Trigonal WNb3C2N2 from first principles

WNb3C2N2 was built from TaNb3C2N2 (P3m1; itself made from NbN by substitution) by replacing Ta by V, then replacing V by W.

How was it computed?
The geometry is from r2SCAN (our DFT code, 500 eV cutoff) under symmetry constraints. Values from the hybrid HSE06 (our DFT code) and PBEsol (our DFT code) follow a separate relaxation.

Computing times, on virtual CPUs of a shared AMD EPYC server
Method | k-points | One run
r2SCAN (our DFT code) | 15×15×4 | 84 s on 1 CPU
r2SCAN (VASP) | 15×15×4 | not given
PBEsol (our DFT code) | 15×15×4 | 43 s on 1 CPU
r2SCAN+rVV10 (VASP) | 15×15×4 | not given
HSE06 (our DFT code) | 12×12×3 | 56 s on 4 CPUs
RPA@r2SCAN (VASP) | n/a | not given
One run is the wall time to compute the 8-atom cell from scratch, at fixed geometry with those k-points, plus any analysis of its bands, orbitals and charges, which differs between methods. The RPA's time for a cell covers about twenty starts of its program, on the primitive cell and several k-meshes, which count as one run.

The formation energy's elemental references include diamond-cubic C. HSE06 tends to make a metal's bands too wide and its moments too large, so a GGA is often nearer to measurement. The density of states is a broadened average over interpolated bands, and can be 20% or more from the value at the Fermi level itself.

Where are the atoms?
{"space_group": "P3m1 (No. 156)", "abc_angstrom": [2.965, 2.965, 11.484], "angles": [90, 90, 120], "sites": [["C", "1a", 0, 0, 0.2487], ["C", "1a", 0, 0, 0.5105], ["N", "1a", 0, 0, 0.9952], ["N", "1a", 0, 0, 0.7461], ["Nb", "1b", 0.3333, 0.6667, 0.126], ["Nb", "1b", 0.3333, 0.6667, 0.3743], ["Nb", "1b", 0.3333, 0.6667, 0.8743], ["W", "1b", 0.3333, 0.6667, 0.6249]]}

What does the calculation predict?
Formation energy (eV/atom): r2SCAN gives −0.745, HSE06 gives −0.704, PBEsol gives −0.738
Volume per atom (Å³): r2SCAN gives 10.93, HSE06 gives 10.74, PBEsol gives 10.73
Bulk modulus (GPa): r2SCAN gives 327, HSE06 gives 346, PBEsol gives 335
Density of states at E_F (states/eV per atom): r2SCAN gives 0.25, HSE06 gives 0.19, PBEsol gives 0.27

It has no band gap in r2SCAN, and the states at the Fermi level are mainly Nb d. It has none in HSE06 either. The machine-learned potential SevenNet-l3i5 disagrees on the formation energy, giving −0.444 eV/atom.

What is known of its stability?
At 0 K, PBEsol finds no imaginary vibration at the zone centre. The RPA's numerical error is about 5 meV per atom in a crystal with a clear gap and 15 in one without, or at times three times that, so it doesn't resolve smaller differences. In RPA@r2SCAN (VASP), at the r2SCAN geometry, this crystal's formation energy from the elements is −0.676 eV/atom.